Computed properties of Ba2AgPO6 (I4/m)

Ba2AgPO6 was modelled from Ba2AgSbO6 (I4/m) by replacing Sb by P.

HSE06: hybrid DFT, gave the structure
r2SCAN: meta-GGA DFT, relaxed for itself
r2SCAN+rVV10: meta-GGA DFT, at the HSE06 geometry
HISS: hybrid DFT, relaxed for itself

Computing times, on virtual CPUs of a shared AMD EPYC server
Method | k-points | One run
HSE06 | 8×8×8 | 48 s on 8 CPUs
r2SCAN | 8×8×8 | 79 s on 1 CPU
r2SCAN+rVV10 | 8×8×8 | 70 s on 2 CPUs
HISS | 3×3×3 | 45 s on 1 CPU
One run is the wall time to compute the 10-atom cell from scratch, at fixed geometry with those k-points, plus any analysis of its bands, orbitals and charges, which differs between methods. Semilocal runs correct the energies, forces and stresses of HISS for a coarse k-mesh, and a single run's time leaves them out.

The formation energy's elemental references include orthorhombic P. HISS is a doubly range-separated hybrid on PBE, with exact exchange only at middle range.

The crystal is tetragonal (I4/m). Its primitive cell in POSCAR format:
Ba2AgPO6
1.0
-2.6855 2.6855 4.4605
2.6855 -2.6855 4.4605
2.6855 2.6855 -4.4605
O Ag P Ba
6 1 1 2
Direct
0.3185 0.3185 0
0.6815 0.6815 0
0.3084 0.221 0.5295
0.6916 0.779 0.4705
0.221 0.6916 0.9126
0.779 0.3084 0.0874
0 0 0
0.5 0.5 0
0.75 0.25 0.5
0.25 0.75 0.5

Method | Band gap (eV) | Formation energy (eV/atom) | Volume per atom (Å³)
HSE06 | 1.36 | −1.756 | 12.87
r2SCAN | 0.23 | −1.981 | 13.01
r2SCAN+rVV10 | 0.47 | n/a | n/a
HISS | 1.95 | n/a | 12.57

In HSE06 the gap is indirect.

At 0 K, PBEsol in a DFT program finds it unstable against strain. The machine-learned potential SevenNet-l3i5 relaxes the crystal into a higher symmetry, or very nearly so.